Relaxed structures: InGa2Al2Sb5

Films of InGa2Al2Sb5 with (11-20) faces were cut to different thicknesses. Each has the bulk's composition, and bare surfaces. Indices refer to the conventional cell of the ordered crystal (R3m). The in-plane lattice was held at the bulk's, and all atoms relaxed.

InGa2Al2Sb5 (R3m), relaxed in PBEsol (VASP):
{"group": "R3m", "cell": {"a": 4.396, "c": 53.89}, "sites": [["Al", "3a", 0, 0, 0.4004], ["Al", "3a", 0, 0, 0.7995], ["Ga", "3a", 0, 0, 0.0017], ["Ga", "3a", 0, 0, 0.1982], ["In", "3a", 0, 0, 0.6004], ["Sb", "3a", 0, 0, 0.051], ["Sb", "3a", 0, 0, 0.2472], ["Sb", "3a", 0, 0, 0.45], ["Sb", "3a", 0, 0, 0.6526], ["Sb", "3a", 0, 0, 0.8491]]}

The (11-20) surface of InGa2Al2Sb5 (R3m), 4.4 Å film, relaxed in PBEsol (VASP):
20
Lattice="18.1419 0 0 -1.0654 7.54 0 0 0 15.1984" pbc="T T F"
Sb 4.593 1.745 6.048
Sb 11.901 0.194 6.234
Sb 15.073 3.206 6.24
Sb 0.071 6.158 6.247
Sb 7.65 4.753 6.256
Ga 6.831 2.441 7.258
Ga 17.368 3.906 7.342
In 2.552 6.974 7.32
Al 14.188 0.955 7.353
Al 9.958 5.483 7.359
Al 10.49 1.713 7.839
Al 13.655 4.725 7.845
Ga 17.901 0.136 7.857
In 3.084 3.204 7.878
Ga 6.298 6.211 7.94
Sb 8.183 0.983 8.943
Sb 0.603 2.388 8.952
Sb 11.368 3.964 8.964
Sb 14.541 6.976 8.959
Sb 4.06 5.515 9.151

The (11-20) surface of InGa2Al2Sb5 (R3m), 6.6 Å film, relaxed in PBEsol (VASP):
30
Lattice="18.1419 0 0 -1.0654 7.54 0 0 0 17.3969" pbc="T T F"
Sb 4.399 2 6.082
Sb 11.683 0.42 6.261
Sb 14.886 3.385 6.275
Sb 7.485 4.938 6.276
Sb -0.184 6.38 6.28
In 2.523 6.963 6.837
Ga 6.845 2.454 6.944
Al 14.171 0.934 7.029
Ga 17.37 3.905 7.006
Al 9.976 5.49 7.009
Sb 8.194 0.976 8.698
Al 10.884 1.292 8.698
Sb 0.636 2.401 8.698
In 3.496 2.749 8.698
Sb 11.378 3.965 8.698
Al 14.067 4.272 8.698
Sb 4.063 5.522 8.698
Ga 6.732 5.843 8.698
Sb 14.524 6.948 8.698
Ga -0.94 7.281 8.698
Al 14.171 0.934 10.368
Ga 17.37 3.905 10.391
Al 9.976 5.49 10.388
Ga 6.845 2.454 10.453
In 2.523 6.963 10.56
Sb 11.683 0.42 11.136
Sb 14.886 3.385 11.122
Sb 7.485 4.938 11.121
Sb -0.184 6.38 11.117
Sb 4.399 2 11.315

The (11-20) surface of InGa2Al2Sb5 (R3m), 8.8 Å film, relaxed in PBEsol (VASP):
40
Lattice="18.1419 0 0 -1.0654 7.54 0 0 0 19.5953" pbc="T T F"
Sb 4.444 1.958 5.935
Sb 11.721 0.395 6.235
Sb 14.864 3.385 6.244
Sb 7.468 4.945 6.281
Sb -0.191 6.387 6.281
Ga 6.793 2.492 7.021
In 2.479 7.041 6.952
Ga 17.291 3.963 7.111
Al 9.91 5.546 7.143
Al 14.142 0.99 7.16
In 3.369 2.869 8.402
Al 10.808 1.375 8.557
Al 13.973 4.37 8.575
Ga 6.602 5.942 8.604
Ga -1 7.386 8.617
Sb 8.144 1.038 8.765
Sb 0.567 2.478 8.756
Sb 11.31 4.018 8.795
Sb 3.973 5.582 8.803
Sb 14.496 7.008 8.805
Sb 11.842 0.248 10.801
Sb 4.506 1.812 10.793
Sb 15.028 3.238 10.79
Sb 7.611 4.808 10.831
Sb 0.034 6.248 10.839
Al 14.505 0.6 11.021
Ga 7.134 2.172 10.991
Ga -0.467 3.616 10.978
Al 10.276 5.145 11.038
In 2.837 6.639 11.193
Al 13.609 4.76 12.435
Ga 17.823 0.193 12.484
Al 10.442 1.776 12.452
In 3.012 3.271 12.644
Ga 6.26 6.262 12.575
Sb 8.001 1.175 13.315
Sb 0.341 2.617 13.315
Sb 11.188 4.165 13.36
Sb 14.331 7.155 13.351
Sb 3.911 5.728 13.66
